Relaxed structures: MgLaAg2

In MgLaAg2, every Ag atom was replaced by Cu, Pd or Cd. Each began in the structure of MgLaAg2, and the atoms and the lattice relaxed within its symmetry.

MgLaAg2 (R-3m), relaxed in LDA (Quantum ESPRESSO):
{"group": "R-3m", "cell": {"a": 4.717, "c": 13.908}, "sites": [["Ag", "6c", 0, 0, 0.2173], ["La", "3a", 0, 0, 0], ["Mg", "3b", 0, 0, 0.5]]}

MgLaAg2 (R-3m), relaxed in r2SCAN+SOC (our DFT code):
{"group": "R-3m", "cell": {"a": 4.843, "c": 14.197}, "sites": [["Ag", "6c", 0, 0, 0.2176], ["La", "3a", 0, 0, 0], ["Mg", "3b", 0, 0, 0.5]]}

MgLaAg2 (R-3m), relaxed in MS-B86bl (VASP):
{"group": "R-3m", "cell": {"a": 4.845, "c": 14.208}, "sites": [["Ag", "6c", 0, 0, 0.2173], ["La", "3a", 0, 0, 0], ["Mg", "3b", 0, 0, 0.5]]}

MgLaCu2 (R-3m), relaxed in r2SCAN (our DFT code):
{"group": "R-3m", "cell": {"a": 4.544, "c": 14.028}, "sites": [["Cu", "6c", 0, 0, 0.2048], ["La", "3a", 0, 0, 0], ["Mg", "3b", 0, 0, 0.5]]}

MgLaCu2 (R-3m), relaxed in PBEsol (our DFT code):
{"group": "R-3m", "cell": {"a": 4.514, "c": 13.706}, "sites": [["Cu", "6c", 0, 0, 0.2077], ["La", "3a", 0, 0, 0], ["Mg", "3b", 0, 0, 0.5]]}

MgLaCu2 (R-3m), relaxed in LDA (Quantum ESPRESSO):
{"group": "R-3m", "cell": {"a": 4.44, "c": 13.586}, "sites": [["Cu", "6c", 0, 0, 0.2071], ["La", "3a", 0, 0, 0], ["Mg", "3b", 0, 0, 0.5]]}

MgLaCu2 (R-3m), relaxed in r2SCAN+SOC (our DFT code):
{"group": "R-3m", "cell": {"a": 4.547, "c": 14.002}, "sites": [["Cu", "6c", 0, 0, 0.2051], ["La", "3a", 0, 0, 0], ["Mg", "3b", 0, 0, 0.5]]}

MgLaCu2 (R-3m), relaxed in MS-B86bl (VASP):
{"group": "R-3m", "cell": {"a": 4.57, "c": 13.821}, "sites": [["Cu", "6c", 0, 0, 0.2081], ["La", "3a", 0, 0, 0], ["Mg", "3b", 0, 0, 0.5]]}

MgLaPd2 (R-3m), relaxed in LDA (Quantum ESPRESSO):
{"group": "R-3m", "cell": {"a": 4.453, "c": 14.245}, "sites": [["La", "3a", 0, 0, 0], ["Mg", "3b", 0, 0, 0.5], ["Pd", "6c", 0, 0, 0.213]]}

MgLaPd2 (R-3m), relaxed in r2SCAN+SOC (our DFT code):
{"group": "R-3m", "cell": {"a": 4.537, "c": 14.652}, "sites": [["La", "3a", 0, 0, 0], ["Mg", "3b", 0, 0, 0.5], ["Pd", "6c", 0, 0, 0.2116]]}

MgLaPd2 (R-3m), relaxed in MS-B86bl (VASP):
{"group": "R-3m", "cell": {"a": 4.566, "c": 14.509}, "sites": [["La", "3a", 0, 0, 0], ["Mg", "3b", 0, 0, 0.5], ["Pd", "6c", 0, 0, 0.2107]]}

MgLaCd2 (Fm-3m), relaxed in r2SCAN (our DFT code):
{"group": "Fm-3m", "cell": {"a": 7.422}, "sites": [["Cd", "8c", 0.25, 0.25, 0.25], ["La", "4a", 0, 0, 0], ["Mg", "4b", 0, 0, 0.5]]}

MgLaCd2 (Fm-3m), relaxed in PBEsol (our DFT code):
{"group": "Fm-3m", "cell": {"a": 7.332}, "sites": [["Cd", "8c", 0.25, 0.25, 0.25], ["La", "4a", 0, 0, 0], ["Mg", "4b", 0, 0, 0.5]]}

MgLaCd2 (Fm-3m), relaxed in LDA (Quantum ESPRESSO):
{"group": "Fm-3m", "cell": {"a": 7.229}, "sites": [["Cd", "8c", 0.25, 0.25, 0.25], ["La", "4a", 0, 0, 0], ["Mg", "4b", 0, 0, 0.5]]}

MgLaCd2 (Fm-3m), relaxed in r2SCAN+SOC (our DFT code):
{"group": "Fm-3m", "cell": {"a": 7.42}, "sites": [["Cd", "8c", 0.25, 0.25, 0.25], ["La", "4a", 0, 0, 0], ["Mg", "4b", 0, 0, 0.5]]}

MgLaCd2 (Fm-3m), relaxed in MS-B86bl (VASP):
{"group": "Fm-3m", "cell": {"a": 7.43}, "sites": [["Cd", "8c", 0.25, 0.25, 0.25], ["La", "4a", 0, 0, 0], ["Mg", "4b", 0, 0, 0.5]]}

MgLaCd2 (R-3m), held on the lattice of MgLaAg2, relaxed in r2SCAN (our DFT code):
{"group": "R-3m", "cell": {"a": 4.843, "c": 14.21}, "sites": [["Cd", "6c", 0, 0, 0.2287], ["La", "3a", 0, 0, 0], ["Mg", "3b", 0, 0, 0.5]]}

MgLaCd2 (R-3m), held on the lattice of MgLaAg2, relaxed in PBEsol (our DFT code):
{"group": "R-3m", "cell": {"a": 4.799, "c": 13.915}, "sites": [["Cd", "6c", 0, 0, 0.2305], ["La", "3a", 0, 0, 0], ["Mg", "3b", 0, 0, 0.5]]}

MgLaCd2 (R-3m), held on the lattice of MgLaAg2, relaxed in LDA (Quantum ESPRESSO):
{"group": "R-3m", "cell": {"a": 4.717, "c": 13.908}, "sites": [["Cd", "6c", 0, 0, 0.2284], ["La", "3a", 0, 0, 0], ["Mg", "3b", 0, 0, 0.5]]}

MgLaCd2 (R-3m), held on the lattice of MgLaAg2, relaxed in r2SCAN+SOC (our DFT code):
{"group": "R-3m", "cell": {"a": 4.843, "c": 14.197}, "sites": [["Cd", "6c", 0, 0, 0.2288], ["La", "3a", 0, 0, 0], ["Mg", "3b", 0, 0, 0.5]]}

MgLaCd2 (R-3m), held on the lattice of MgLaAg2, relaxed in MS-B86bl (VASP):
{"group": "R-3m", "cell": {"a": 4.845, "c": 14.208}, "sites": [["Cd", "6c", 0, 0, 0.2289], ["La", "3a", 0, 0, 0], ["Mg", "3b", 0, 0, 0.5]]}
